WMoPt2 (Pmm2)

This crystal was modelled from WMoIr2 (Pmm2; itself made from MoIr by substitution) by replacing Ir by Pt.

How was it computed?
The geometry is from PBEsol (VASP, 500 eV cutoff) under symmetry constraints. Single-point runs followed with r2SCAN (VASP). Values from the machine-learned potential PET-OMat-S follow a separate relaxation.

Computing times, on virtual CPUs of a shared server
Method | k-points | One run
PBEsol (VASP) | 13×8×7 | 2 min on 1 CPU
r2SCAN (VASP) | 13×8×7 | 4.5 min on 4 CPUs
PET-OMat-S | n/a | under 1 s on 1 CPU
One run is the wall time to compute the 4-atom cell from scratch, at fixed geometry with those k-points, plus any analysis of its bands, orbitals and charges, which differs between methods.

The density of states is a broadened average over interpolated bands, and can be 20% or more from the value at the Fermi level itself. The Fermi velocity is from interpolated bands, which at times puts it 10 to 20% too low.

Where are the atoms?
The crystal is orthorhombic (Pmm2). Its primitive cell in extended XYZ format, in Å:
4
Lattice="2.727 0 0 0 0 -4.4642 0 4.919 0" pbc="T T T"
Mo 0 0.814 -2.232
W 0 4.113 0
Pt 1.364 1.647 0
Pt 1.364 3.265 -2.232

What does the calculation predict?
Property | PBEsol | PET-OMat-S | r2SCAN
Formation energy (eV/atom) | −0.319 | −0.297 | n/a
Volume per atom (Å³) | 14.97 | 15.46 | n/a
Bulk modulus (GPa) | n/a | 273 | n/a
Density of states at E_F (states/eV per atom) | 0.69 | n/a | 0.62
Mean Fermi velocity (10⁵ m/s) | 3.7 | n/a | 4.0

It has no band gap in PBEsol, and the states at the Fermi level are mainly Pt d, Mo d and W d.

What is known of its stability?
At 0 K, PET-OMat-S finds no imaginary vibration in a supercell of 64 atoms.